Relaxed structures: BaCaSn

Films of BaCaSn with (010) faces were cut to different thicknesses. Each has the bulk's composition, and bare surfaces. The in-plane lattice was held at the bulk's, and all atoms relaxed.

The (010) surface of BaCaSn (Pnma), 7.9 Å film, relaxed in HSE06:
18
Lattice="9.7358 0 0 0 8.8945 0 0 0 18.2524" pbc="T T F"
Ca 3.523 1.102 6.109
Ca 1.345 5.549 6.109
Sn 0.759 2.498 6.46
Sn 4.109 6.945 6.46
Ba 7.872 0.213 6.665
Ba 6.732 4.661 6.665
Sn 5.909 2.094 9.126
Ca 9.137 3.308 9.126
Ba 3.169 4.246 9.126
Sn 8.694 6.541 9.126
Ca 5.466 7.755 9.126
Ba 1.699 8.693 9.126
Ba 7.872 0.213 11.587
Ba 6.732 4.661 11.587
Sn 0.759 2.498 11.793
Sn 4.109 6.945 11.793
Ca 3.523 1.102 12.143
Ca 1.345 5.549 12.143

The (010) surface of BaCaSn (Pnma), 7.9 Å film, relaxed in PBEsol:
18
Lattice="9.5545 0 0 0 8.7476 0 0 0 18.2524" pbc="T T F"
Ca 3.529 1.143 6.212
Ca 1.248 5.517 6.212
Sn 0.743 2.463 6.505
Sn 4.034 6.837 6.505
Ba 7.723 0.165 6.672
Ba 6.608 4.539 6.672
Sn 5.752 2.036 9.126
Ca 8.915 3.205 9.126
Ba 3.074 4.204 9.126
Sn 8.58 6.41 9.126
Ca 5.417 7.579 9.126
Ba 1.703 8.578 9.126
Ba 7.723 0.165 11.581
Ba 6.608 4.539 11.581
Sn 0.743 2.463 11.748
Sn 4.034 6.837 11.748
Ca 3.529 1.143 12.04
Ca 1.248 5.517 12.04

The (010) surface of BaCaSn (Pnma), 7.9 Å film, relaxed in r2SCAN:
18
Lattice="9.6704 0 0 0 8.8975 0 0 0 18.2524" pbc="T T F"
Ca 3.499 1.105 6.119
Ca 1.336 5.553 6.119
Sn 0.757 2.515 6.483
Sn 4.078 6.964 6.483
Ba 7.823 0.199 6.654
Ba 6.683 4.648 6.654
Sn 5.856 2.084 9.126
Ca 9.043 3.309 9.126
Ba 3.127 4.248 9.126
Sn 8.65 6.533 9.126
Ca 5.463 7.758 9.126
Ba 1.708 8.697 9.126
Ba 7.823 0.199 11.598
Ba 6.683 4.648 11.598
Sn 0.757 2.515 11.769
Sn 4.078 6.964 11.769
Ca 3.499 1.105 12.134
Ca 1.336 5.553 12.134

The (010) surface of BaCaSn (Pnma), 10.5 Å film, relaxed in HSE06:
24
Lattice="9.7358 0 0 0 8.8945 0 0 0 20.8786" pbc="T T F"
Ca 3.713 1.014 6.322
Ca 1.155 5.461 6.322
Ba 7.952 0.119 6.586
Ba 6.652 4.566 6.586
Sn 0.877 2.344 6.668
Sn 3.991 6.792 6.668
Sn 5.857 1.952 8.88
Sn 8.747 6.4 8.88
Ba 3.136 4.196 9.121
Ba 1.732 8.643 9.121
Ca 9.019 3.149 9.188
Ca 5.585 7.597 9.188
Ca 4.151 1.298 11.691
Ca 0.717 5.745 11.691
Ba 8.004 0.251 11.757
Ba 6.599 4.698 11.757
Sn 0.989 2.495 11.998
Sn 3.879 6.942 11.998
Sn 5.745 2.103 14.21
Sn 8.859 6.55 14.21
Ba 3.084 4.328 14.293
Ba 1.784 8.776 14.293
Ca 8.581 3.434 14.556
Ca 6.022 7.881 14.556

The (010) surface of BaCaSn (Pnma), 10.5 Å film, relaxed in PBEsol:
24
Lattice="9.5545 0 0 0 8.7476 0 0 0 20.8786" pbc="T T F"
Ca 3.646 1.041 6.369
Ca 1.132 5.414 6.369
Ba 7.753 0.079 6.615
Ba 6.579 4.453 6.615
Sn 0.818 2.322 6.705
Sn 3.959 6.696 6.705
Sn 5.734 1.912 8.9
Sn 8.598 6.286 8.9
Ba 3.068 4.144 9.122
Ba 1.709 8.518 9.122
Ca 8.825 3.072 9.228
Ca 5.506 7.446 9.228
Ca 4.048 1.302 11.65
Ca 0.729 5.676 11.65
Ba 7.846 0.23 11.756
Ba 6.486 4.603 11.756
Sn 0.956 2.462 11.978
Sn 3.821 6.836 11.978
Sn 5.595 2.052 14.174
Sn 8.737 6.425 14.174
Ba 2.975 4.295 14.264
Ba 1.802 8.669 14.264
Ca 8.423 3.333 14.509
Ca 5.909 7.707 14.509

The (010) surface of BaCaSn (Pnma), 10.5 Å film, relaxed in r2SCAN:
24
Lattice="9.6704 0 0 0 8.8975 0 0 0 20.8786" pbc="T T F"
Ca 3.671 1.012 6.323
Ca 1.164 5.461 6.323
Ba 7.886 0.101 6.571
Ba 6.619 4.549 6.571
Sn 0.858 2.36 6.677
Sn 3.978 6.809 6.677
Sn 5.805 1.938 8.885
Sn 8.7 6.387 8.885
Ba 3.109 4.199 9.122
Ba 1.726 8.648 9.122
Ca 8.938 3.148 9.192
Ca 5.568 7.597 9.192
Ca 4.103 1.3 11.686
Ca 0.732 5.749 11.686
Ba 7.944 0.25 11.757
Ba 6.561 4.699 11.757
Sn 0.97 2.511 11.994
Sn 3.865 6.96 11.994
Sn 5.693 2.088 14.202
Sn 8.813 6.537 14.202
Ba 3.051 4.348 14.307
Ba 1.784 8.797 14.307
Ca 8.506 3.437 14.555
Ca 5.999 7.885 14.555
